Crystal record: Lu4Sc2Zn5Si (Cm)

Lu4Sc2Zn5Si was derived from Sc6Zn5Al (Cmmm) by replacing Al by Si, then replacing 66.7% of the Sc by Lu in an ordered pattern.

How was it computed?
r2SCAN: meta-GGA DFT (VASP), gave the structure
PBEsol: plane-wave DFT (GPAW), relaxed for itself
MACE-MPA-0: machine-learned potential, relaxed for itself

Computing times, on virtual CPUs of a shared Intel Xeon server
Method | k-points | One run
r2SCAN (VASP) | 7×7×5 | not given
r2SCAN (GPAW) | 7×7×5 | 38 min on 8 CPUs
PBEsol (GPAW) | 7×7×5 | 12 min on 8 CPUs
MS-PBEl (VASP) | 7×7×5 | not given
MACE-MPA-0 | n/a | under 1 s on 1 CPU
One run is the wall time to compute the 12-atom cell from scratch, at fixed geometry with those k-points, plus any analysis of its bands, orbitals and charges, which differs between methods.

The density of states is a broadened average over interpolated bands, and can be 20% or more from the value at the Fermi level itself.

Where are the atoms?
The crystal is monoclinic (Cm). Its primitive cell in extended XYZ format, in Å:
12
Lattice="2.4069 -7.2594 -0.0041 2.4069 7.2594 0.0041 0 0.0038 6.8077" pbc="T T T"
Si 2.407 -0.029 3.405
Lu 2.407 7.241 1.741
Lu 2.407 2.365 5.104
Lu 2.407 2.427 1.697
Lu 2.407 -2.381 5.114
Sc 2.407 -7.241 5.063
Sc 2.407 -2.409 1.703
Zn 2.407 -0.031 0.005
Zn 2.407 -4.845 -0.001
Zn 2.407 4.873 0.007
Zn 2.407 -4.686 3.393
Zn 2.407 4.732 3.403

What does the calculation predict?
Formation energy (eV/atom): r2SCAN gives −0.437, PBEsol gives −0.406, MACE-MPA-0 gives −0.408
Volume per atom (Å³): r2SCAN gives 19.82, PBEsol gives 19.20, MACE-MPA-0 gives 20.09
Bulk modulus (GPa): MACE-MPA-0 gives 66
Density of states within 0.4 eV of E_F (states/eV per atom): r2SCAN gives 0.59, PBEsol gives 0.68

It has no band gap in r2SCAN, and the states at the Fermi level are mainly Lu d and Sc d.

What is known of its stability?
At 0 K, MACE-MPA-0 finds no imaginary vibration in a supercell of 24 atoms. Its r2SCAN energy of mixing from Sc6Zn5Si and Lu6Zn5Si in the Cmmm structure is +7 meV/atom.